BaSiO2S (P4/mmm)

BaSiO2S was modelled from BaSnO2S (P4/mmm; itself made from BaSnO3 by substitution) by replacing Sn by Si.

How was it computed?
The geometry is from PBE (GPAW, 800 eV cutoff) under symmetry constraints. Values from the machine-learned potential MACE-MPA-0 follow a separate relaxation.

Computing times, on virtual CPUs of a shared server
Method | k-points | One run
PBE (GPAW) | 9×9×8 | 2.6 min on 2 CPUs
MACE-MPA-0 | n/a | under 1 s on 1 CPU
One run is the wall time to compute the 5-atom cell from scratch, at fixed geometry with those k-points, plus any analysis of its bands, orbitals and charges, which differs between methods.

A machine-learned potential finds that this structure, once disturbed, distorts and gains at least 717 meV per atom. The density of states is a broadened average over interpolated bands, and can be 20% or more from the value at the Fermi level itself. The orbitals' densities at the program's own Fermi level add up to more than the PBE density of states. Two such values in three are over 10% too low, and some by half. The formation energy's elemental references include the S8 molecule.

What does the calculation predict?
Method | Formation energy (eV/atom) | Volume per atom (Å³) | Density of states at E_F (states/eV per atom)
PBE | −1.576 | 14.84 | 0.13
MACE-MPA-0 | −1.728 | 15.07 | n/a

It has no band gap in PBE, and the states at the Fermi level are mainly O p and S p.

What is known of its stability?
At 0 K, MACE-MPA-0 finds it unstable against strain.

Where are the atoms?
The crystal is tetragonal (P4/mmm). Its primitive cell in extended XYZ format, in Å:
5
Lattice="4.0349 0 0 0 4.0349 0 0 0 4.5569" pbc="T T T"
O 2.017 0 0
O 0 2.017 0
S 0 0 2.278
Si 0 0 0
Ba 2.017 2.017 2.278